Relaxed structures: Ni2CuSn

In Ni2CuSn, every Sn atom was replaced by Al or Pb. Each began in the structure of Ni2CuSn, and the atoms and the lattice relaxed within its symmetry.

Ni2CuAl (P3m1), unstable to distortion according to a learned potential, relaxed in r2SCAN (doubtful: the result may have an error that comes from the set-up or the analysis):
{"group": "P3m1", "cell": {"a": 3.996, "c": 9.803}, "sites": [["Al", "1a", 0, 0, 0.0078], ["Al", "1b", "1/3", "2/3", 0.3305], ["Al", "1c", "2/3", "1/3", 0.6616], ["Cu", "1a", 0, 0, 0.5002], ["Cu", "1a", 0, 0, 0.7525], ["Cu", "1b", "1/3", "2/3", 0.8339], ["Ni", "1a", 0, 0, 0.2515], ["Ni", "1b", "1/3", "2/3", 0.0844], ["Ni", "1b", "1/3", "2/3", 0.5805], ["Ni", "1c", "2/3", "1/3", 0.1658], ["Ni", "1c", "2/3", "1/3", 0.4131], ["Ni", "1c", "2/3", "1/3", 0.9181]]}

Ni2CuPb (P3m1), unstable to distortion according to a learned potential, relaxed in r2SCAN (doubtful: the result may have an error that comes from the set-up or the analysis):
{"group": "P3m1", "cell": {"a": 4.269, "c": 10.479}, "sites": [["Cu", "1a", 0, 0, 0.501], ["Cu", "1a", 0, 0, 0.7585], ["Cu", "1b", "1/3", "2/3", 0.8326], ["Ni", "1a", 0, 0, 0.2578], ["Ni", "1b", "1/3", "2/3", 0.0791], ["Ni", "1b", "1/3", "2/3", 0.5776], ["Ni", "1c", "2/3", "1/3", 0.1658], ["Ni", "1c", "2/3", "1/3", 0.4121], ["Ni", "1c", "2/3", "1/3", 0.9153], ["Pb", "1a", 0, 0, 0.0111], ["Pb", "1b", "1/3", "2/3", 0.3275], ["Pb", "1c", "2/3", "1/3", 0.6616]]}

Ni2CuAl (P3m1), held on the lattice of Ni2CuSn, relaxed in PBE (doubtful: the result may have an error that comes from the set-up or the analysis):
{"group": "P3m1", "cell": {"a": 4.24, "c": 10.401}, "sites": [["Al", "1a", 0, 0, 0.0117], ["Al", "1b", "1/3", "2/3", 0.3292], ["Al", "1c", "2/3", "1/3", 0.6584], ["Cu", "1a", 0, 0, 0.4998], ["Cu", "1a", 0, 0, 0.7537], ["Cu", "1b", "1/3", "2/3", 0.8347], ["Ni", "1a", 0, 0, 0.252], ["Ni", "1b", "1/3", "2/3", 0.0852], ["Ni", "1b", "1/3", "2/3", 0.5795], ["Ni", "1c", "2/3", "1/3", 0.1655], ["Ni", "1c", "2/3", "1/3", 0.411], ["Ni", "1c", "2/3", "1/3", 0.9195]]}

Ni2CuAl (P3m1), held on the lattice of Ni2CuSn, relaxed in r2SCAN (doubtful: the result may have an error that comes from the set-up or the analysis):
{"group": "P3m1", "cell": {"a": 4.186, "c": 10.269}, "sites": [["Al", "1a", 0, 0, 0.0108], ["Al", "1b", "1/3", "2/3", 0.3296], ["Al", "1c", "2/3", "1/3", 0.659], ["Cu", "1a", 0, 0, 0.4996], ["Cu", "1a", 0, 0, 0.7533], ["Cu", "1b", "1/3", "2/3", 0.8347], ["Ni", "1a", 0, 0, 0.2516], ["Ni", "1b", "1/3", "2/3", 0.0854], ["Ni", "1b", "1/3", "2/3", 0.5794], ["Ni", "1c", "2/3", "1/3", 0.1656], ["Ni", "1c", "2/3", "1/3", 0.4113], ["Ni", "1c", "2/3", "1/3", 0.9196]]}
